Tetragonal Fe13SnGe2 from first principles

Fe13SnGe2 was derived from Fe13Ge3 (Pm-3m) by replacing 33.3% of the Ge by Sn in an ordered pattern.

r2SCAN: meta-GGA DFT (VASP), gave the structure
PBEsol: plane-wave DFT (VASP), relaxed for itself
PET-OMat-S: machine-learned potential, relaxed for itself

Computing times, on virtual CPUs of a shared Intel Xeon server
Method | k-points | One run
r2SCAN (VASP) | 6×6×6 | not given
r2SCAN (GPAW) | 6×6×6 | 10 min on 8 CPUs
PBEsol (VASP) | 6×6×6 | not given
SCAN+rVV10 (VASP) | 6×6×6 | not given
PET-OMat-S | n/a | under 1 s on 1 CPU
PBEsol+DMFT (w2dynamics) | 6×6×6 | not given
One run is the wall time to compute the 16-atom cell from scratch, at fixed geometry with those k-points, plus any analysis of its bands, orbitals and charges, which differs between methods. DMFT's k-points and times are for primitive cells, which can have fewer atoms, and one run covers its bands and all the iterations of its loop.

r2SCAN tends to overstate a metal's moments. The spins were started parallel, and another order may lie lower.

Method | Formation energy (eV/atom) | Spin moment per atom (μB) | Volume per atom (Å³) | Bulk modulus (GPa)
r2SCAN | −0.003 | 2.10 | 12.45 | n/a
PBEsol | −0.055 | 1.65 | 11.64 | n/a
PET-OMat-S | −0.018 | n/a | 12.18 | 125

It has no band gap in r2SCAN, and the states at the Fermi level are mainly Fe d. Dynamical mean-field theory (PBEsol+DMFT in w2dynamics; U = 6.6 eV and J = 0.82 eV on Fe d) describes the paramagnet at 600 K. Such results depend on U and J. The paramagnet is a bad metal, in which d electrons of Fe scatter too strongly to form quasiparticles, so it has no mass enhancement. It has unscreened d moments of up to 2.5 μB.

At 0 K, PET-OMat-S finds no imaginary vibration at the zone centre. Its r2SCAN energy of mixing from Fe13Ge3 and Fe13Sn3 in the Pm-3m structure is +9 meV/atom.

The crystal is tetragonal (P4/mmm). Its primitive cell in extended XYZ format, in Å:
16
Lattice="5.8261 0 0 0 5.8463 0 0 0 5.8463" pbc="T T T"
Fe 0 0 0
Fe 2.913 2.923 2.923
Fe 0 2.923 2.923
Fe 2.913 0 2.923
Fe 2.913 2.923 0
Fe 1.453 1.529 1.529
Fe 4.373 4.318 4.318
Fe 4.373 1.529 1.529
Fe 1.453 4.318 4.318
Fe 4.373 4.318 1.529
Fe 1.453 1.529 4.318
Fe 1.453 4.318 1.529
Fe 4.373 1.529 4.318
Sn 2.913 0 0
Ge 0 2.923 0
Ge 0 0 2.923